Relaxed structures: La2Si2O7

In La2Si2O7, one O atom in 28 (site 4 of 5) was replaced by N or Cl. All runs used one cell of 44 atoms, in which the atoms and the lattice relaxed.

N substituting for O (site 4 of 5) in La2Si2O7 (P21/m), 1 in 28, spin-polarized, relaxed in r2SCAN:
44
Lattice="2.9169 0 7.4137 0 8.701 0 -10.3003 0 -0.2608" pbc="T T T"
O -8.885 5.175 0.111
O -8.885 7.877 0.111
O -3.743 5.171 0.265
O -3.743 7.88 0.265
Si -9.415 6.526 0.821
Si -4.268 6.526 0.977
O -5.844 6.526 1.296
O -0.688 6.526 1.409
La -7.024 4.373 1.664
La -7.024 8.679 1.664
La -1.875 4.38 1.8
La -1.875 8.671 1.8
O -8.024 2.175 2.191
O -2.864 2.175 2.318
O -8.538 6.526 2.255
O -3.379 6.526 2.398
O -5.109 0.802 2.893
O -5.109 3.548 2.893
O 0.029 0.803 3.04
O 0.029 3.547 3.04
Si -4.275 2.175 3.098
Si 0.868 2.175 3.241
Si -8.199 6.526 3.889
O -7.342 5.165 4.084
Si -3.103 6.526 4.052
O -7.342 7.887 4.084
O -2.272 5.147 4.244
O -2.272 7.904 4.244
O -4.018 2.175 4.76
O 1.134 2.175 4.9
O -4.5 6.526 4.857
N 0.6 6.526 4.972
La -5.494 0.028 5.351
La -5.494 4.322 5.351
La -0.401 0.071 5.515
La -0.401 4.279 5.515
O -6.696 2.175 5.724
O -1.576 2.175 5.869
Si -3.146 2.175 6.189
Si 2.032 2.175 6.32
O -3.655 0.823 6.906
O -3.655 3.527 6.906
O 1.505 0.826 7.041
O 1.505 3.525 7.041

N substituting for O (site 4 of 5) in La2Si2O7 (P21/m), 1 in 28, spin-polarized, relaxed in PBEsol:
44
Lattice="2.8937 0 7.3731 0 8.633 0 -10.2869 0 -0.2325" pbc="T T T"
O -8.869 5.118 0.119
O -8.869 7.831 0.119
O -3.734 5.115 0.258
O -3.734 7.835 0.258
Si -9.413 6.475 0.824
Si -4.272 6.475 0.965
O -5.853 6.475 1.295
O -0.705 6.475 1.39
La -7.036 4.348 1.681
La -7.036 8.601 1.681
La -1.894 4.356 1.801
La -1.894 8.594 1.801
O -8.023 2.158 2.189
O -2.87 2.158 2.302
O -8.524 6.475 2.262
O -3.367 6.475 2.389
O -5.127 0.778 2.891
O -5.127 3.538 2.891
O 0.004 0.779 3.022
O 0.004 3.537 3.022
Si -4.288 2.158 3.084
Si 0.849 2.158 3.212
Si -8.196 6.475 3.908
O -7.331 5.107 4.091
Si -3.099 6.475 4.053
O -7.331 7.842 4.091
O -2.263 5.089 4.234
O -2.263 7.86 4.234
O -4.036 2.158 4.756
O 1.11 2.158 4.881
O -4.503 6.475 4.859
N 0.583 6.475 4.955
La -5.484 0.037 5.337
La -5.484 4.279 5.337
La -0.395 0.079 5.484
La -0.395 4.237 5.484
O -6.689 2.158 5.728
O -1.576 2.158 5.863
Si -3.152 2.158 6.189
Si 2.021 2.158 6.304
O -3.675 0.8 6.902
O -3.675 3.516 6.902
O 1.481 0.803 7.021
O 1.481 3.513 7.021

Cl substituting for O (site 4 of 5) in La2Si2O7 (P21/m), 1 in 28, spin-polarized, relaxed in r2SCAN:
44
Lattice="3.0091 0 7.4519 0 8.7096 0 -10.4033 0 -0.3531" pbc="T T T"
O -8.905 5.191 0.121
O -8.905 7.873 0.121
O -3.871 5.154 0.256
O -3.871 7.911 0.256
Si -9.476 6.532 0.833
Si -4.369 6.532 0.947
O -5.95 6.532 1.281
La -7.016 0.046 1.55
La -7.016 4.308 1.55
O -0.658 6.532 1.46
La -1.907 4.387 1.74
La -1.907 8.678 1.74
O -8.168 2.177 2.054
O -2.869 2.177 2.267
O -3.447 6.532 2.345
O -8.733 6.532 2.363
O -5.126 0.816 2.828
O -5.126 3.539 2.828
O -0.017 0.805 3.046
Si -4.285 2.177 3.029
O -0.017 3.55 3.046
Si 0.835 2.177 3.234
Si -7.916 6.532 3.765
O -7.188 5.129 3.874
O -7.188 7.936 3.874
Si -3.182 6.532 4.002
O -2.407 5.115 4.175
O -2.407 7.95 4.175
O -4.043 2.177 4.7
O -4.58 6.532 4.823
O 1.17 2.177 4.87
La -5.483 0.051 5.336
La -5.483 4.304 5.336
La -0.513 0.024 5.493
La -0.513 4.331 5.493
O -6.766 2.177 5.638
O -1.558 2.177 5.757
Cl 1.401 6.532 5.91
Si -3.122 2.177 6.084
Si 2.043 2.177 6.295
O -3.599 0.825 6.814
O -3.599 3.53 6.814
O 1.532 0.825 7.024
O 1.532 3.53 7.024

Cl substituting for O (site 4 of 5) in La2Si2O7 (P21/m), 1 in 28, spin-polarized, relaxed in PBEsol:
44
Lattice="2.9748 0 7.4084 0 8.659 0 -10.393 0 -0.3074" pbc="T T T"
O -8.895 5.143 0.133
O -8.895 7.845 0.133
O -3.843 5.111 0.25
O -3.843 7.877 0.25
Si -9.477 6.494 0.832
Si -4.359 6.494 0.939
O -5.943 6.494 1.29
O -0.674 6.494 1.429
La -7.044 0.028 1.585
La -7.044 4.302 1.585
La -1.922 4.37 1.748
La -1.922 8.618 1.748
O -8.166 2.165 2.084
O -2.88 2.165 2.265
O -3.419 6.494 2.342
O -8.705 6.494 2.357
O -5.151 0.794 2.835
O -5.151 3.536 2.835
O -0.043 0.786 3.032
Si -4.307 2.165 3.025
O -0.043 3.544 3.032
Si 0.814 2.165 3.207
Si -7.933 6.494 3.798
O -7.214 5.076 3.905
O -7.214 7.913 3.905
Si -3.157 6.494 4.01
O -2.357 5.081 4.172
O -2.357 7.908 4.172
O -4.075 2.165 4.708
O -4.564 6.494 4.824
O 1.116 2.165 4.862
La -5.495 0.048 5.33
La -5.495 4.281 5.33
La -0.518 0.076 5.48
La -0.518 4.254 5.48
O -6.773 2.165 5.654
O -1.585 2.165 5.783
Cl 1.281 6.494 5.831
Si -3.161 2.165 6.106
Si 2.024 2.165 6.281
O -3.641 0.802 6.826
O -3.641 3.527 6.826
O 1.494 0.806 7.003
O 1.494 3.523 7.003
